Crystal record: Ni3AuZn2 (P4/mmm)

The starting structure is a calculated one from the Alexandria database (agm005781436).

Method
VASP relaxed the cell in r2SCAN, with PBE PAW potentials (Ni, Zn, Au), a 450 eV cutoff, Gaussian smearing of 0.1 eV. A copy was also relaxed with PBEsol (VASP) and the machine-learned potential PET-OMat-S.

Computing times, on virtual CPUs of a shared Intel Xeon server
Method | k-points | One run
r2SCAN (VASP) | 13×13×4 | not given
r2SCAN (GPAW) | 13×13×4 | 3.1 min on 8 CPUs
PBEsol (VASP) | 13×13×4 | not given
PET-OMat-S | n/a | under 1 s on 1 CPU
One run is the wall time to compute the 6-atom cell from scratch, at fixed geometry with those k-points, plus any analysis of its bands, orbitals and charges, which differs between methods.

The properties listed below are for a state with no moment on Ni. The density of states is a broadened average over interpolated bands, and can be 20% or more from the value at the Fermi level itself.

Structure
The crystal is tetragonal, P4/mmm (No. 123), with a = 2.837 Å, c = 9.229 Å. Its sites are Ni 1a (0, 0, 0), 2g (0, 0, 0.309); Zn 2h (1/2, 1/2, 0.158); Au 1d (1/2, 1/2, 1/2).

Properties
Property | Method and value
Formation energy (eV/atom) | r2SCAN gives −0.132, PBEsol gives −0.159, PET-OMat-S gives −0.146
Volume per atom (Å³) | r2SCAN gives 12.38, PBEsol gives 12.21, PET-OMat-S gives 12.77
Bulk modulus (GPa) | PBEsol gives 181, PET-OMat-S gives 153
Density of states at E_F (states/eV per atom) | r2SCAN gives 0.42, PBEsol gives 0.43
Shear modulus (GPa) | PBEsol gives 49, PET-OMat-S gives 33
Debye temperature from elasticity (K) | PBEsol gives 302, PET-OMat-S gives 252
Highest phonon at Γ (cm⁻¹) | PBEsol gives 255, PET-OMat-S gives 233

It has no band gap in r2SCAN, and the states at the Fermi level are mainly Ni d.

Stability
At 0 K, PBEsol finds no imaginary vibration at the zone centre.